Relaxed structures: Si5Ge3

A uniaxial stress strained Si5Ge3 along [110]. Positive strain is tensile. The atoms and the rest of the lattice relaxed, so that the only stress is the imposed one.

Si5Ge3 (P-43m), relaxed in r2SCAN (GPAW):
{"group": "P-43m", "cell": {"a": 5.53}, "sites": [["Ge", "3d", 0, 0, 0.5], ["Si", "1b", 0.5, 0.5, 0.5], ["Si", "4e", 0.2526, 0.2526, 0.7474]]}

Si5Ge3 (P-43m), -0.75% uniaxial strain along [110], relaxed in PBEsol (GPAW):
{"group": "Cmm2", "cell": {"a": 7.757, "b": 7.819, "c": 5.542}, "sites": [["Ge", "2a", 0, 0, 0.2507], ["Ge", "4c", 0.25, 0.25, 0.7505], ["Si", "2b", 0, 0.5, 0.2504], ["Si", "4d", 0.2472, 0.5, 0.0023], ["Si", "4e", 0, 0.2529, 0.4967]]}

Si5Ge3 (P-43m), -0.75% uniaxial strain along [110], relaxed in r2SCAN (GPAW):
{"group": "Cmm2", "cell": {"a": 7.762, "b": 7.823, "c": 5.544}, "sites": [["Ge", "2a", 0, 0, 0.2506], ["Ge", "4c", 0.25, 0.25, 0.7505], ["Si", "2b", 0, 0.5, 0.2503], ["Si", "4d", 0.2474, 0.5, 0.0021], ["Si", "4e", 0, 0.2526, 0.4969]]}

Si5Ge3 (P-43m), -1.5% uniaxial strain along [110], relaxed in PBEsol (GPAW):
{"group": "Cmm2", "cell": {"a": 7.699, "b": 7.822, "c": 5.557}, "sites": [["Ge", "2a", 0, 0, 0.2514], ["Ge", "4c", 0.25, 0.25, 0.7511], ["Si", "2b", 0, 0.5, 0.2507], ["Si", "4d", 0.2473, 0.5, 0.0017], ["Si", "4e", 0, 0.2529, 0.4961]]}

Si5Ge3 (P-43m), -1.5% uniaxial strain along [110], relaxed in r2SCAN (GPAW):
{"group": "Cmm2", "cell": {"a": 7.703, "b": 7.826, "c": 5.558}, "sites": [["Ge", "2a", 0, 0, 0.2512], ["Ge", "4c", 0.25, 0.25, 0.751], ["Si", "2b", 0, 0.5, 0.2507], ["Si", "4d", 0.2475, 0.5, 0.0016], ["Si", "4e", 0, 0.2527, 0.4964]]}

Si5Ge3 (P-43m), -2.25% uniaxial strain along [110], relaxed in PBEsol (GPAW):
{"group": "Cmm2", "cell": {"a": 7.64, "b": 7.826, "c": 5.572}, "sites": [["Ge", "2a", 0, 0, 0.2521], ["Ge", "4c", 0.25, 0.25, 0.7517], ["Si", "2b", 0, 0.5, 0.251], ["Si", "4d", 0.2473, 0.5, 0.0012], ["Si", "4e", 0, 0.253, 0.4956]]}

Si5Ge3 (P-43m), -2.25% uniaxial strain along [110], relaxed in PBE (VASP):
{"group": "Cmm2", "cell": {"a": 7.709, "b": 7.894, "c": 5.619}, "sites": [["Ge", "2a", 0, 0, 0.252], ["Ge", "4c", 0.25, 0.25, 0.7515], ["Si", "2b", 0, 0.5, 0.251], ["Si", "4d", 0.2468, 0.5, 0.0018], ["Si", "4e", 0, 0.2535, 0.4952]]}

Si5Ge3 (P-43m), -2.25% uniaxial strain along [110], relaxed in r2SCAN (GPAW):
{"group": "Cmm2", "cell": {"a": 7.645, "b": 7.829, "c": 5.572}, "sites": [["Ge", "2a", 0, 0, 0.2519], ["Ge", "4c", 0.25, 0.25, 0.7515], ["Si", "2b", 0, 0.5, 0.251], ["Si", "4d", 0.2475, 0.5, 0.0011], ["Si", "4e", 0, 0.2527, 0.496]]}

Si5Ge3 (P-43m), -2.25% uniaxial strain along [110], other dimensions held, relaxed in PBEsol (GPAW):
{"group": "Cmm2", "cell": {"a": 7.64, "b": 7.816, "c": 5.527}, "sites": [["Ge", "2a", 0, 0, 0.2521], ["Ge", "4c", 0.25, 0.25, 0.7516], ["Si", "2b", 0, 0.5, 0.251], ["Si", "4d", 0.2473, 0.5, 0.0012], ["Si", "4e", 0, 0.253, 0.4956]]}

Si5Ge3 (P-43m), -2.25% uniaxial strain along [110], other dimensions held, relaxed in r2SCAN (GPAW):
{"group": "Cmm2", "cell": {"a": 7.645, "b": 7.821, "c": 5.53}, "sites": [["Ge", "2a", 0, 0, 0.2519], ["Ge", "4c", 0.25, 0.25, 0.7515], ["Si", "2b", 0, 0.5, 0.251], ["Si", "4d", 0.2475, 0.5, 0.0011], ["Si", "4e", 0, 0.2527, 0.496]]}
